Crystal record: Ti6GeSi (P-6m2)

This crystal was modelled from Ti6GaSi (P-6m2) by replacing Ga by Ge.

Method
Our DFT code relaxed the cell in r2SCAN, with our DFT code's soft PAW datasets, plane waves to 500 eV, Gaussian smearing of 0.1 eV. A copy was also relaxed with the hybrid HSE06 (our DFT code), PBEsol (our DFT code) and the machine-learned potential PET-OMat-S.

Computing times, on virtual CPUs of a shared Intel Xeon server
Method | k-points | One run
r2SCAN (our DFT code) | 8×8×9 | 2 min on 1 CPU
r2SCAN (VASP) | 8×8×9 | not given
PBEsol (our DFT code) | 8×8×9 | 80 s on 1 CPU
OFR2 (VASP) | 8×8×9 | not given
r2SCAN+SOC (our DFT code) | 8×8×9 | 3.3 min on 2 CPUs
HSE06 (our DFT code) | 8×8×9 | 3.6 min on 8 CPUs
PET-OMat-S | n/a | under 1 s on 1 CPU
One run is the wall time to compute the 8-atom cell from scratch, at fixed geometry with those k-points, plus any analysis of its bands, orbitals and charges, which differs between methods.

A machine-learned potential finds that this structure, once disturbed, distorts and gains at least 12 meV per atom. HSE06 tends to make a metal's bands too wide and its moments too large, so a GGA is often nearer to measurement. The density of states is a broadened average over interpolated bands, and can be 20% or more from the value at the Fermi level itself.

Properties
Formation energy (eV/atom): r2SCAN gives −0.466, HSE06 gives −0.458, PBEsol gives −0.495, PET-OMat-S gives −0.442
Volume per atom (Å³): r2SCAN gives 15.67, HSE06 gives 15.54, PBEsol gives 15.30, PET-OMat-S gives 15.91
Density of states at E_F (states/eV per atom): r2SCAN gives 0.83, HSE06 gives 0.70, PBEsol gives 0.85
Highest phonon at Γ (cm⁻¹): PBEsol gives 303, PET-OMat-S gives 326

It has no band gap in r2SCAN, and the states at the Fermi level are mainly Ti d. It has none in HSE06 either.

Stability
At 0 K, PBEsol finds it unstable against strain.

Structure
{"space_group": "P-6m2 (No. 187)", "abc_angstrom": [5.649, 5.649, 4.538], "angles": [90, 90, 120], "sites": [["Si", "1b", 0, 0, 0.5], ["Ti", "3j", 0.1616, 0.3231, 0], ["Ti", "3k", 0.5036, 0.0072, 0.5], ["Ge", "1e", 0.6667, 0.3333, 0]]}